Crystal record: ZnV3O7 (R-3)

The starting structure is that of ZnMn3O7 (R-3), with Mn replaced by V.

Method
VASP relaxed the atoms and the lattice in PBE+U, with PBE PAW potentials (O, V_pv, Zn), a 520 eV cutoff, Gaussian smearing of 0.05 eV, U = 3.25 eV on V d and 4×4×4 k-points along the computed cell's own vectors. r2SCAN was run once at that geometry, with no U, from the same starting spins. The spins are collinear and spin–orbit coupling is left out, so no moment has an orbital part. An atom's moment is the part within a sphere round it, so the atoms' moments needn't add up to the cell's. In a test, such moments on V to Ni lay typically 0.2 to 0.4 μB from measured ordered moments. In a test, a search of spin orders like the one below ended with antiparallel spins for three in four known antiferromagnets, and with parallel ones for seven in eight ferromagnets.

Computing times, on virtual CPUs of a shared server
Method | k-points | Work | Runs | Total CPU time
PBE+U (VASP) | 4×4×4 | 1 cell of 22 atoms, relaxed | 6 | 3.4 h
r2SCAN (VASP) | 4×4×4 | 1 cell of 22 atoms, fixed geometry | 1 | 44 min
A total includes any relaxation, mostly from another method's geometry, and further runs for band edges, spin states, other properties or references, whose cells and meshes can differ.

The PBE+U formation energy is against the pure elements, each relaxed by the same method but with no U on V. It includes the fitted corrections of Wang et al. (2021) that the Materials Project uses: −0.687 eV for each O and −1.700 eV for each V. In a test on known compounds, such values lay typically 0.05 eV per atom from measured enthalpies, and over 0.18 in one case of ten. It doesn't show whether the crystal is stable against other compounds.

Structure
The crystal is trigonal (R-3). Its 22-atom cell in POSCAR format:
ZnV3O7
1.0
3.9192 2.2628 4.9495
-3.9192 2.2628 4.9495
0 -4.5255 4.9495
O V Zn
14 6 2
Direct
0.5547 0.8334 0.4217
0.4217 0.5547 0.8334
0.8334 0.4217 0.5547
0.4453 0.1666 0.5783
0.5783 0.4453 0.1666
0.1666 0.5783 0.4453
0.1237 0.9923 0.6726
0.6726 0.1237 0.9923
0.9923 0.6726 0.1237
0.8763 0.0077 0.3274
0.3274 0.8763 0.0077
0.0077 0.3274 0.8763
0.2595 0.2595 0.2595
0.7405 0.7405 0.7405
0.5775 0.1336 0.2832
0.2832 0.5775 0.1336
0.1336 0.2832 0.5775
0.4225 0.8664 0.7168
0.7168 0.4225 0.8664
0.8664 0.7168 0.4225
0.8723 0.8723 0.8723
0.1277 0.1277 0.1277

Spin moments in μB, in the same order of atoms:
PBE+U: 0.02 0.02 0.02 −0.02 −0.02 −0.02 −0.04 −0.04 −0.04 0.04 0.04 0.04 0.00 0.00 1.00 1.00 1.00 −1.00 −1.00 −1.00 −0.01 0.01
r2SCAN: 0.03 0.03 0.03 −0.03 −0.03 −0.03 −0.05 −0.05 −0.05 0.05 0.05 0.05 0.02 −0.02 0.94 0.94 0.94 −0.94 −0.94 −0.94 −0.01 0.01

Results
Property | Method and value
Net spin moment of the 22-atom cell | PBE+U gives 0.00 μB, r2SCAN gives 0.00 μB
Formation energy | PBE+U gives −2.295 eV/atom
Volume | PBE+U gives 11.97 Å³ per atom

In PBE+U the state given has antiparallel spins that cancel, and a gap at the computed k-points. Its spins started with sizes of 3 μB on V. The crystal was first relaxed from a start with parallel spins, and two other patterns of signs were then tried at that geometry. The lower lay 2 meV per atom of V below the first state, so it was relaxed in its turn and is the one given. The first had parallel spins, with a net moment of 6.00 μB for this cell. So small a difference leaves the true order open. The relaxation kept the symmetry of the atoms and their starting spins. Any distortions of under 0.02 Å were then averaged out.